Tetragonal RbCs2P from first principles

RbCs2P was modelled from RbK2P (Fm-3m) by rearranging the P and Rb atoms into a pattern of space group P4/mmm, then replacing K by Cs.

Structure relaxed by r2SCAN in our DFT code. Relaxed separately: the hybrid HSE06 (our DFT code), PBEsol (our DFT code) and the machine-learned potential MACE-MPA-0.

Computing times, on virtual CPUs of a shared Intel Xeon server
Method | k-points | One run
r2SCAN (our DFT code) | 8×8×3 | 57 s on 1 CPU
r2SCAN (VASP) | 8×8×3 | not given
PBEsol (our DFT code) | 8×8×3 | 37 s on 1 CPU
r2SCAN+rVV10 (VASP) | 8×8×3 | not given
MS-B86bl (VASP) | 8×8×3 | not given
HSE06 (our DFT code) | 7×7×3 | 73 s on 2 CPUs
HSEsol (our DFT code) | 7×7×3 | 61 s on 2 CPUs
MACE-MPA-0 | n/a | under 1 s on 1 CPU
One run is the wall time to compute the 4-atom cell from scratch, at fixed geometry with those k-points, plus any analysis of its bands, orbitals and charges, which differs between methods.

r2SCAN: This metal's shear constants change too much with the k-mesh or smearing to give. The formation energy's elemental references include orthorhombic P. The Fermi velocity is from interpolated bands, which at times puts it 10 to 20% too low. HSE06 tends to make a metal's bands too wide and its moments too large, so a GGA is often nearer to measurement. The density of states is a broadened average over interpolated bands, and can be 20% or more from the value at the Fermi level itself.

The crystal is tetragonal (P4/mmm). Its primitive cell in extended XYZ format, in Å:
4
Lattice="0 0 4.3588 -4.3588 0 0 0 -13.3066 0" pbc="T T T"
P 0 -6.653 0
Rb 0 0 0
Cs -2.179 -8.581 2.179
Cs -2.179 -4.726 2.179

Property | r2SCAN | HSE06 | PBEsol | MACE-MPA-0
Formation energy (eV/atom) | −0.004 | 0.129 | 0.042 | 0.030
Volume per atom (Å³) | 63.20 | 63.29 | 56.74 | 61.53
Bulk modulus (GPa) | 3 | n/a | 4 | 6
Density of states at E_F (states/eV per atom) | 1.00 | 0.67 | 1.01 | n/a
Highest phonon at Γ (cm⁻¹) | n/a | 148 | 141 | 177
Mean Fermi velocity (10⁵ m/s) | 3.4 | 4.1 | 3.3 | n/a

It has no band gap in r2SCAN, and the states at the Fermi level are mainly P p. It has none in HSE06 or HSEsol either. MS-B86bl in the program VASP disagrees on the volume per atom, giving 71.61 Å³. LDA in the program GPAW disagrees on the volume per atom, giving 51.08 Å³.

At 0 K, HSE06 finds almost no stiffness against one strain.